Relaxed structures: Ti4WRu3

In Ti4WRu3, one Ti atom in 16 (8-fold site) was replaced by Mn, Zr or Ta. All runs used one cell of 32 atoms, in which the atoms and the lattice relaxed.

Ti4WRu3 (P4/mmm), relaxed in r2SCAN+rVV10:
{"group": "P4/mmm", "cell": {"a": 3.066, "c": 12.485}, "sites": [["Ru", "1d", 0.5, 0.5, 0.5], ["Ru", "2h", 0.5, 0.5, 0.2561], ["Ti", "2g", 0, 0, 0.1319], ["Ti", "2g", 0, 0, 0.377], ["W", "1c", 0.5, 0.5, 0]]}

Ti4WRu3 (P4/mmm), relaxed in HISS:
{"group": "P4/mmm", "cell": {"a": 3.053, "c": 12.493}, "sites": [["Ru", "1d", 0.5, 0.5, 0.5], ["Ru", "2h", 0.5, 0.5, 0.2574], ["Ti", "2g", 0, 0, 0.1336], ["Ti", "2g", 0, 0, 0.3773], ["W", "1c", 0.5, 0.5, 0]]}

Mn substituting for Ti (8-fold site) in Ti4WRu3 (P4/mmm), 1 in 16, spin-polarized, relaxed in r2SCAN:
{"group": "I4mm", "cell": {"a": 6.145, "c": 24.986}, "sites": [["Mn", "2a", 0, 0, 0.1885], ["Ru", "8c", 0.2481, 0.2481, 0.7506], ["Ru", "8c", 0.2482, 0.2482, 0.6273], ["Ru", "8c", 0.2496, 0.2496, 0.3722], ["Ti", "2a", 0, 0, 0.0679], ["Ti", "2a", 0, 0, 0.3093], ["Ti", "2a", 0, 0, 0.4331], ["Ti", "2a", 0, 0, 0.5661], ["Ti", "2a", 0, 0, 0.6885], ["Ti", "2a", 0, 0, 0.8112], ["Ti", "2a", 0, 0, 0.9339], ["Ti", "4b", 0, 0.5, 0.0664], ["Ti", "4b", 0, 0.5, 0.1885], ["Ti", "4b", 0, 0.5, 0.3111], ["Ti", "4b", 0, 0.5, 0.4339], ["W", "8c", 0.2499, 0.2499, 0.0002]]}

Mn substituting for Ti (8-fold site) in Ti4WRu3 (P4/mmm), 1 in 16, spin-polarized, relaxed in PBEsol:
{"group": "I4mm", "cell": {"a": 6.102, "c": 24.769}, "sites": [["Mn", "2a", 0, 0, 0.1884], ["Ru", "8c", 0.2494, 0.2494, 0.75], ["Ru", "8c", 0.2496, 0.2496, 0.6278], ["Ru", "8c", 0.2498, 0.2498, 0.3721], ["Ti", "2a", 0, 0, 0.0674], ["Ti", "2a", 0, 0, 0.3094], ["Ti", "2a", 0, 0, 0.4334], ["Ti", "2a", 0, 0, 0.5654], ["Ti", "2a", 0, 0, 0.6885], ["Ti", "2a", 0, 0, 0.8118], ["Ti", "2a", 0, 0, 0.9345], ["Ti", "4b", 0, 0.5, 0.0661], ["Ti", "4b", 0, 0.5, 0.1885], ["Ti", "4b", 0, 0.5, 0.3112], ["Ti", "4b", 0, 0.5, 0.4344], ["W", "8c", 0.2498, 0.2498, 0.5003]]}

Mn substituting for Ti (8-fold site) in Ti4WRu3 (P4/mmm), 1 in 16, spin-polarized, relaxed in r2SCAN+rVV10:
{"group": "I4mm", "cell": {"a": 6.128, "c": 24.917}, "sites": [["Mn", "2a", 0, 0, 0.1885], ["Ru", "8c", 0.2482, 0.2482, 0.7506], ["Ru", "8c", 0.2483, 0.2483, 0.6274], ["Ru", "8c", 0.2496, 0.2496, 0.3722], ["Ti", "2a", 0, 0, 0.0679], ["Ti", "2a", 0, 0, 0.3093], ["Ti", "2a", 0, 0, 0.4331], ["Ti", "2a", 0, 0, 0.566], ["Ti", "2a", 0, 0, 0.6885], ["Ti", "2a", 0, 0, 0.8112], ["Ti", "2a", 0, 0, 0.9339], ["Ti", "4b", 0, 0.5, 0.0664], ["Ti", "4b", 0, 0.5, 0.1885], ["Ti", "4b", 0, 0.5, 0.3111], ["Ti", "4b", 0, 0.5, 0.4339], ["W", "8c", 0.25, 0.25, 0.0002]]}

Zr substituting for Ti (8-fold site) in Ti4WRu3 (P4/mmm), 1 in 16, relaxed in r2SCAN:
{"group": "I4mm", "cell": {"a": 6.179, "c": 25.101}, "sites": [["Ru", "8c", 0.2463, 0.2463, 0.6267], ["Ru", "8c", 0.2464, 0.2464, 0.7512], ["Ru", "8c", 0.25, 0.25, 0.3724], ["Ti", "2a", 0, 0, 0.0643], ["Ti", "2a", 0, 0, 0.3133], ["Ti", "2a", 0, 0, 0.4346], ["Ti", "2a", 0, 0, 0.5653], ["Ti", "2a", 0, 0, 0.6884], ["Ti", "2a", 0, 0, 0.8119], ["Ti", "2a", 0, 0, 0.9341], ["Ti", "4b", 0, 0.5, 0.0651], ["Ti", "4b", 0, 0.5, 0.1883], ["Ti", "4b", 0, 0.5, 0.3122], ["Ti", "4b", 0, 0.5, 0.4342], ["W", "8c", 0.2499, 0.2499, 0.9996], ["Zr", "2a", 0, 0, 0.1885]]}

Zr substituting for Ti (8-fold site) in Ti4WRu3 (P4/mmm), 1 in 16, relaxed in PBEsol:
{"group": "I4mm", "cell": {"a": 6.14, "c": 24.894}, "sites": [["Ru", "8c", 0.2462, 0.2462, 0.6265], ["Ru", "8c", 0.2464, 0.2464, 0.7512], ["Ru", "8c", 0.25, 0.25, 0.3727], ["Ti", "2a", 0, 0, 0.064], ["Ti", "2a", 0, 0, 0.3133], ["Ti", "2a", 0, 0, 0.4348], ["Ti", "2a", 0, 0, 0.565], ["Ti", "2a", 0, 0, 0.6884], ["Ti", "2a", 0, 0, 0.812], ["Ti", "2a", 0, 0, 0.9344], ["Ti", "4b", 0, 0.5, 0.0647], ["Ti", "4b", 0, 0.5, 0.1883], ["Ti", "4b", 0, 0.5, 0.3123], ["Ti", "4b", 0, 0.5, 0.4345], ["W", "8c", 0.2499, 0.2499, 0.9996], ["Zr", "2a", 0, 0, 0.1885]]}

Zr substituting for Ti (8-fold site) in Ti4WRu3 (P4/mmm), 1 in 16, relaxed in r2SCAN+rVV10:
{"group": "I4mm", "cell": {"a": 6.162, "c": 25.034}, "sites": [["Ru", "8c", 0.2463, 0.2463, 0.6267], ["Ru", "8c", 0.2464, 0.2464, 0.7512], ["Ru", "8c", 0.25, 0.25, 0.3725], ["Ti", "2a", 0, 0, 0.0643], ["Ti", "2a", 0, 0, 0.3133], ["Ti", "2a", 0, 0, 0.4345], ["Ti", "2a", 0, 0, 0.5653], ["Ti", "2a", 0, 0, 0.6885], ["Ti", "2a", 0, 0, 0.812], ["Ti", "2a", 0, 0, 0.9341], ["Ti", "4b", 0, 0.5, 0.0651], ["Ti", "4b", 0, 0.5, 0.1884], ["Ti", "4b", 0, 0.5, 0.3122], ["Ti", "4b", 0, 0.5, 0.4342], ["W", "8c", 0.2499, 0.2499, 0.9996], ["Zr", "2a", 0, 0, 0.1885]]}

Ta substituting for Ti (8-fold site) in Ti4WRu3 (P4/mmm), 1 in 16, relaxed in r2SCAN:
{"group": "I4mm", "cell": {"a": 6.166, "c": 25.051}, "sites": [["Ru", "8c", 0.2491, 0.2491, 0.6278], ["Ru", "8c", 0.2493, 0.2493, 0.7502], ["Ru", "8c", 0.2499, 0.2499, 0.872], ["Ta", "2a", 0, 0, 0.1883], ["Ti", "2a", 0, 0, 0.0645], ["Ti", "2a", 0, 0, 0.3128], ["Ti", "2a", 0, 0, 0.4346], ["Ti", "2a", 0, 0, 0.5649], ["Ti", "2a", 0, 0, 0.6884], ["Ti", "2a", 0, 0, 0.8124], ["Ti", "2a", 0, 0, 0.9346], ["Ti", "4b", 0, 0.5, 0.065], ["Ti", "4b", 0, 0.5, 0.1883], ["Ti", "4b", 0, 0.5, 0.3123], ["Ti", "4b", 0, 0.5, 0.4345], ["W", "8c", 0.25, 0.25, 0.4998]]}

Ta substituting for Ti (8-fold site) in Ti4WRu3 (P4/mmm), 1 in 16, relaxed in PBEsol:
{"group": "I4mm", "cell": {"a": 6.129, "c": 24.837}, "sites": [["Ru", "8c", 0.2488, 0.2488, 0.6274], ["Ru", "8c", 0.249, 0.249, 0.7503], ["Ru", "8c", 0.2499, 0.2499, 0.8723], ["Ta", "2a", 0, 0, 0.1882], ["Ti", "2a", 0, 0, 0.0641], ["Ti", "2a", 0, 0, 0.3128], ["Ti", "2a", 0, 0, 0.435], ["Ti", "2a", 0, 0, 0.5645], ["Ti", "2a", 0, 0, 0.6883], ["Ti", "2a", 0, 0, 0.8125], ["Ti", "2a", 0, 0, 0.935], ["Ti", "4b", 0, 0.5, 0.0646], ["Ti", "4b", 0, 0.5, 0.1883], ["Ti", "4b", 0, 0.5, 0.3124], ["Ti", "4b", 0, 0.5, 0.4349], ["W", "8c", 0.25, 0.25, 0.4998]]}

Ta substituting for Ti (8-fold site) in Ti4WRu3 (P4/mmm), 1 in 16, relaxed in r2SCAN+rVV10:
{"group": "I4mm", "cell": {"a": 6.15, "c": 24.983}, "sites": [["Ru", "8c", 0.249, 0.249, 0.6277], ["Ru", "8c", 0.2492, 0.2492, 0.7503], ["Ru", "8c", 0.2499, 0.2499, 0.872], ["Ta", "2a", 0, 0, 0.1883], ["Ti", "2a", 0, 0, 0.0645], ["Ti", "2a", 0, 0, 0.3128], ["Ti", "2a", 0, 0, 0.4346], ["Ti", "2a", 0, 0, 0.5649], ["Ti", "2a", 0, 0, 0.6884], ["Ti", "2a", 0, 0, 0.8124], ["Ti", "2a", 0, 0, 0.9346], ["Ti", "4b", 0, 0.5, 0.065], ["Ti", "4b", 0, 0.5, 0.1883], ["Ti", "4b", 0, 0.5, 0.3123], ["Ti", "4b", 0, 0.5, 0.4345], ["W", "8c", 0.25, 0.25, 0.4998]]}

Ta substituting for Ti (8-fold site) in Ti4WRu3 (P4/mmm), 1 in 16, relaxed in HSE06:
{"group": "I4mm", "cell": {"a": 6.14, "c": 25.059}, "sites": [["Ru", "8c", 0.2491, 0.2491, 0.6283], ["Ru", "8c", 0.2493, 0.2493, 0.7502], ["Ru", "8c", 0.25, 0.25, 0.8714], ["Ta", "2a", 0, 0, 0.1885], ["Ti", "2a", 0, 0, 0.065], ["Ti", "2a", 0, 0, 0.3128], ["Ti", "2a", 0, 0, 0.4341], ["Ti", "2a", 0, 0, 0.5655], ["Ti", "2a", 0, 0, 0.6886], ["Ti", "2a", 0, 0, 0.8123], ["Ti", "2a", 0, 0, 0.934], ["Ti", "4b", 0, 0.5, 0.0655], ["Ti", "4b", 0, 0.5, 0.1885], ["Ti", "4b", 0, 0.5, 0.3122], ["Ti", "4b", 0, 0.5, 0.434], ["W", "8c", 0.25, 0.25, 0.4998]]}

Ta substituting for Ti (8-fold site) in Ti4WRu3 (P4/mmm), 1 in 16, relaxed in HISS:
{"group": "I4mm", "cell": {"a": 6.126, "c": 25.012}, "sites": [["Ru", "8c", 0.2492, 0.2492, 0.6285], ["Ru", "8c", 0.2494, 0.2494, 0.7502], ["Ru", "8c", 0.25, 0.25, 0.8713], ["Ta", "2a", 0, 0, 0.1886], ["Ti", "2a", 0, 0, 0.0654], ["Ti", "2a", 0, 0, 0.3127], ["Ti", "2a", 0, 0, 0.4337], ["Ti", "2a", 0, 0, 0.5659], ["Ti", "2a", 0, 0, 0.6886], ["Ti", "2a", 0, 0, 0.8122], ["Ti", "2a", 0, 0, 0.9336], ["Ti", "4b", 0, 0.5, 0.0659], ["Ti", "4b", 0, 0.5, 0.1885], ["Ti", "4b", 0, 0.5, 0.3121], ["Ti", "4b", 0, 0.5, 0.4335], ["W", "8c", 0.25, 0.25, 0.4998]]}
